Crystal record: Na5LiF6 (P-3m1)

The starting structure is that of NaF (Fm-3m), with 1/6 of the Na replaced by Li in one ordered arrangement.

We optimised the atoms and lattice with plane-wave PBE in Quantum ESPRESSO, keeping the symmetry. We then ran the hybrid HSE06@PBE (GPAW) and r2SCAN (VASP) on the result. For comparison we relaxed it with the machine-learned potential SevenNet-0.

Computing times, on virtual CPUs of a shared server
Method | k-points | One run
PBE (Quantum ESPRESSO) | 12×12×2 | 76 s on 8 CPUs
r2SCAN (VASP) | 12×12×2 | not given
HSE06@PBE (GPAW) | 7×7×1 | not given
SevenNet-0 | n/a | under 1 s on 1 CPU
One run is the wall time to compute the 12-atom cell from scratch, at fixed geometry with those k-points, plus any analysis of its bands, orbitals and charges, which differs between methods.

The crystal is trigonal (P-3m1). Its primitive cell in POSCAR format:
Na5LiF6
1.0
3.2602 0 0
-1.6301 2.8234 0
0 0 16.0552
Li F Na
1 6 5
Direct
0 0 0.5
0.3333 0.6667 0.9139
0 0 0.7418
0.6667 0.3333 0.5698
0.3333 0.6667 0.4302
0 0 0.2582
0.6667 0.3333 0.0861
0 0 0
0.6667 0.3333 0.8279
0.3333 0.6667 0.6558
0.6667 0.3333 0.3442
0.3333 0.6667 0.1721

Na has 6 F at 2.33 to 2.34 Å; Li has 6 F at 2.19 Å.

Property | Method and value
Band gap (eV) | PBE gives 6.18, HSE06@PBE gives 8.35, r2SCAN gives 7.04
Formation energy (eV/atom) | PBE gives −2.724, SevenNet-0 gives −2.724
Volume per atom (Å³) | PBE gives 12.32, SevenNet-0 gives 12.15
Bulk modulus (GPa) | SevenNet-0 gives 50
Harmonic-mean electron mass (m_e) | PBE gives 0.618, r2SCAN gives 0.636

In PBE the gap is nearly direct; the valence edge is mainly F p; the conduction edge is mainly Na s and F s.

At 0 K, SevenNet-0 finds no imaginary vibration in a supercell of 48 atoms.